Computed properties of Hf5Zr2C7 (I4/mmm)

The starting structure is that of HfC (Fm-3m), with 2/7 of the Hf replaced by Zr in one ordered arrangement.

The geometry is from PBEsol (VASP, 520 eV cutoff) under symmetry constraints. Values from the machine-learned potential PET-OMAD-S follow a separate relaxation.

Computing times, on virtual CPUs of a shared server
Method | k-points | One run
PBEsol (VASP) | 9×9×9 | 3 min on 8 CPUs
PET-OMAD-S | n/a | under 1 s on 1 CPU
One run is the wall time to compute the 14-atom cell from scratch, at fixed geometry with those k-points, plus any analysis of its bands, orbitals and charges, which differs between methods.

The density of states is a broadened average over interpolated bands, and can be 20% or more from the value at the Fermi level itself. The formation energy's elemental references include diamond-cubic C. The k-mesh alone can make changes of about 3% in the density of states, so its trend here is hardly resolved.

The crystal is tetragonal (I4/mmm). Its primitive cell in POSCAR format:
Hf5Zr2C7
1.0
0 -3.2704 0
-3.2704 0 0
1.6352 -1.6352 -16.1771
C Zr Hf
7 2 5
Direct
0.7855 0.2145 0.4289
0.2145 0.7855 0.5711
0.6436 0.3564 0.7127
0.0717 0.9283 0.8566
0.5 0.5 0
0.9283 0.0717 0.1434
0.3564 0.6436 0.2873
0.5718 0.4282 0.8565
0.4282 0.5718 0.1435
0.8566 0.1434 0.2869
0.2855 0.7145 0.4291
0.7145 0.2855 0.5709
0.1434 0.8566 0.7131
0 0 0

At 0 K, PET-OMAD-S finds no imaginary vibration in a supercell of 56 atoms.

Property | Method and value
Formation energy (eV/atom) | PBEsol gives −1.002, PET-OMAD-S gives −0.986
Volume per atom (Å³) | PBEsol gives 12.36, PET-OMAD-S gives 12.39
Bulk modulus (GPa) | PET-OMAD-S gives 223
Density of states within 0.4 eV of E_F (states/eV per atom) | PBEsol gives 0.15

It has no band gap in PBEsol, and the states at the Fermi level are mainly C p and Hf d.